Relaxed structures: AlCu

In AlCu, every Cu atom was replaced by Co or Ag. Each began in the structure of AlCu, and the atoms and the lattice relaxed within its symmetry.

AlCo (C2/m), spin-polarized, relaxed in PBEsol:
{"group": "C2/m", "cell": {"a": 11.637, "b": 3.961, "c": 6.447, "beta": 123.11}, "sites": [["Al", "2d", 0, 0.5, 0.5], ["Al", "4i", 0.1309, 0.5, 0.2415], ["Al", "4i", 0.1559, 0, 0.8585], ["Co", "2a", 0, 0, 0], ["Co", "4i", 0.098, 0, 0.44], ["Co", "4i", 0.2412, 0.5, 0.7063]]}

AlAg (C2/m), relaxed in PBEsol:
{"group": "C2/m", "cell": {"a": 12.795, "b": 4.321, "c": 7.424, "beta": 123.93}, "sites": [["Ag", "2a", 0, 0, 0], ["Ag", "4i", 0.1091, 0, 0.4476], ["Ag", "4i", 0.2398, 0.5, 0.7401], ["Al", "2d", 0, 0.5, 0.5], ["Al", "4i", 0.118, 0.5, 0.235], ["Al", "4i", 0.1544, 0, 0.8467]]}

AlAg (C2/m), held on the lattice of AlCu, relaxed in PBEsol:
{"group": "C2/m", "cell": {"a": 11.96, "b": 4.056, "c": 6.833, "beta": 124.82}, "sites": [["Ag", "2a", 0, 0, 0], ["Ag", "4i", 0.1033, 0, 0.7606], ["Ag", "4i", 0.2392, 0.5, 0.7487], ["Al", "2d", 0, 0.5, 0.5], ["Al", "4i", 0.1184, 0.5, 0.0036], ["Al", "4i", 0.16, 0, 0.4655]]}
